Relaxed structures: AgIn2

The amount of Ru in AgIn2 was varied, by putting it in place of one In atom in cells of 24 and 6 atoms. In each cell the atoms and the lattice relaxed.

AgIn2 (I4/mcm), relaxed in r2SCAN+D3(BJ) (doubtful: the k-mesh, or the interpolation on it, may be too coarse):
{"group": "I4/mcm", "cell": {"a": 6.804, "c": 5.685}, "sites": [["Ag", "4a", 0, 0, 0.25], ["In", "8h", 0.1549, 0.3451, 0.5]]}

AgIn2 (I4/mcm), relaxed in HISS (doubtful: the k-mesh, or the interpolation on it, may be too coarse):
{"group": "I4/mcm", "cell": {"a": 6.863, "c": 5.743}, "sites": [["Ag", "4a", 0, 0, 0.25], ["In", "8h", 0.1549, 0.3451, 0.5]]}

Ru substituting for In in AgIn2 (I4/mcm), 6.25% Ru, relaxed in r2SCAN:
{"group": "Imm2", "cell": {"a": 9.956, "b": 11.396, "c": 9.386}, "sites": [["Ag", "8e", 0.2122, 0.3762, 0.7528], ["Ag", "8e", 0.2418, 0.1243, 0.7618], ["In", "2a", 0, 0, 0.3273], ["In", "2a", 0, 0, 0.6535], ["In", "2b", 0, 0.5, 0.5396], ["In", "4c", 0.1552, 0.5, 0.0098], ["In", "4c", 0.1588, 0, 0.0187], ["In", "4d", 0, 0.2302, 0.8737], ["In", "4d", 0, 0.2665, 0.1892], ["In", "8e", 0.153, 0.2411, 0.4984], ["Ru", "2b", 0, 0.5, 0.2449]]}

Ru substituting for In in AgIn2 (I4/mcm), 6.25% Ru, relaxed in PBEsol:
{"group": "Imm2", "cell": {"a": 9.835, "b": 11.252, "c": 9.314}, "sites": [["Ag", "8e", 0.2286, 0.3765, 0.7542], ["Ag", "8e", 0.2432, 0.1244, 0.7619], ["In", "2a", 0, 0, 0.3355], ["In", "2a", 0, 0, 0.6593], ["In", "2b", 0, 0.5, 0.5467], ["In", "4c", 0.1544, 0, 0.014], ["In", "4c", 0.1551, 0.5, 0.0085], ["In", "4d", 0, 0.2422, 0.8629], ["In", "4d", 0, 0.2636, 0.1839], ["In", "8e", 0.1525, 0.245, 0.502], ["Ru", "2b", 0, 0.5, 0.2474]]}

Ru substituting for In in AgIn2 (I4/mcm), 6.25% Ru, relaxed in r2SCAN+D3(BJ):
{"group": "Imm2", "cell": {"a": 9.85, "b": 11.304, "c": 9.331}, "sites": [["Ag", "8e", 0.2158, 0.3765, 0.7532], ["Ag", "8e", 0.2405, 0.1245, 0.7604], ["In", "2a", 0, 0, 0.3273], ["In", "2a", 0, 0, 0.6509], ["In", "2b", 0, 0.5, 0.5461], ["In", "4c", 0.1547, 0.5, 0.0103], ["In", "4c", 0.158, 0, 0.0167], ["In", "4d", 0, 0.2326, 0.8737], ["In", "4d", 0, 0.265, 0.1891], ["In", "8e", 0.153, 0.2434, 0.4982], ["Ru", "2b", 0, 0.5, 0.2492]]}

Ru substituting for In in AgIn2 (I4/mcm), 6.25% Ru, relaxed in HISS:
{"group": "Imm2", "cell": {"a": 9.878, "b": 11.467, "c": 9.446}, "sites": [["Ag", "8e", 0.2041, 0.3765, 0.7503], ["Ag", "8e", 0.2429, 0.1243, 0.7637], ["In", "2a", 0, 0, 0.3297], ["In", "2a", 0, 0, 0.6578], ["In", "2b", 0, 0.5, 0.5254], ["In", "4c", 0.1557, 0.5, 0.01], ["In", "4c", 0.1591, 0, 0.0214], ["In", "4d", 0, 0.2251, 0.8799], ["In", "4d", 0, 0.2691, 0.1897], ["In", "8e", 0.1553, 0.2366, 0.4976], ["Ru", "2b", 0, 0.5, 0.239]]}

Ru substituting for In in AgIn2 (I4/mcm), 6.25% Ru, relaxed in HSE06:
{"group": "Imm2", "cell": {"a": 9.957, "b": 11.469, "c": 9.467}, "sites": [["Ag", "8e", 0.2128, 0.3764, 0.7516], ["Ag", "8e", 0.2444, 0.124, 0.7647], ["In", "2a", 0, 0, 0.3333], ["In", "2a", 0, 0, 0.6613], ["In", "2b", 0, 0.5, 0.5251], ["In", "4c", 0.1558, 0.5, 0.0085], ["In", "4c", 0.1565, 0, 0.02], ["In", "4d", 0, 0.231, 0.8723], ["In", "4d", 0, 0.268, 0.1869], ["In", "8e", 0.1539, 0.2381, 0.5005], ["Ru", "2b", 0, 0.5, 0.2371]]}

Ru substituting for In in AgIn2 (I4/mcm), 25% Ru, relaxed in r2SCAN:
6
Lattice="0.0424 -0.0424 -5.4383 -2.8507 -2.8083 2.7192 -3.7786 3.7786 -2.659" pbc="T T T"
In -4.257 1.395 -4.725
Ag -0.413 -0.435 -4.075
In -4.311 -0.513 -2.685
Ru -2.153 1.645 -2.685
In -2.404 -0.459 -0.645
Ag -2.583 -2.521 1.364

Ru substituting for In in AgIn2 (I4/mcm), 25% Ru, relaxed in PBEsol:
6
Lattice="0.0198 -0.0198 -5.3823 -2.8203 -2.8004 2.6912 -3.7447 3.7447 -2.6624" pbc="T T T"
In -4.244 1.397 -4.727
Ag -0.422 -0.411 -4.033
In -4.261 -0.486 -2.673
Ru -2.157 1.618 -2.673
In -2.378 -0.469 -0.618
Ag -2.565 -2.515 1.349

Ru substituting for In in AgIn2 (I4/mcm), 25% Ru, relaxed in r2SCAN+D3(BJ):
6
Lattice="0.025 -0.025 -5.4007 -2.821 -2.796 2.7003 -3.7608 3.7608 -2.6645" pbc="T T T"
In -4.244 1.404 -4.716
Ag -0.424 -0.421 -4.047
In -4.28 -0.491 -2.679
Ru -2.161 1.628 -2.679
In -2.385 -0.455 -0.641
Ag -2.552 -2.499 1.354

Ru substituting for In in AgIn2 (I4/mcm), 25% Ru, relaxed in HISS:
6
Lattice="0.0378 -0.0378 -5.4387 -2.8354 -2.7976 2.7194 -3.7621 3.7621 -2.6653" pbc="T T T"
In -4.222 1.374 -4.701
Ag -0.415 -0.431 -4.075
In -4.306 -0.522 -2.688
Ru -2.141 1.643 -2.688
In -2.41 -0.438 -0.675
Ag -2.559 -2.5 1.364

Ru substituting for In in AgIn2 (I4/mcm), 25% Ru, relaxed in HSE06:
6
Lattice="0.0253 -0.0253 -5.4353 -2.8425 -2.8172 2.7176 -3.7926 3.7926 -2.6815" pbc="T T T"
In -4.267 1.403 -4.728
Ag -0.432 -0.429 -4.073
In -4.323 -0.502 -2.696
Ru -2.16 1.661 -2.696
In -2.418 -0.446 -0.663
Ag -2.575 -2.521 1.363
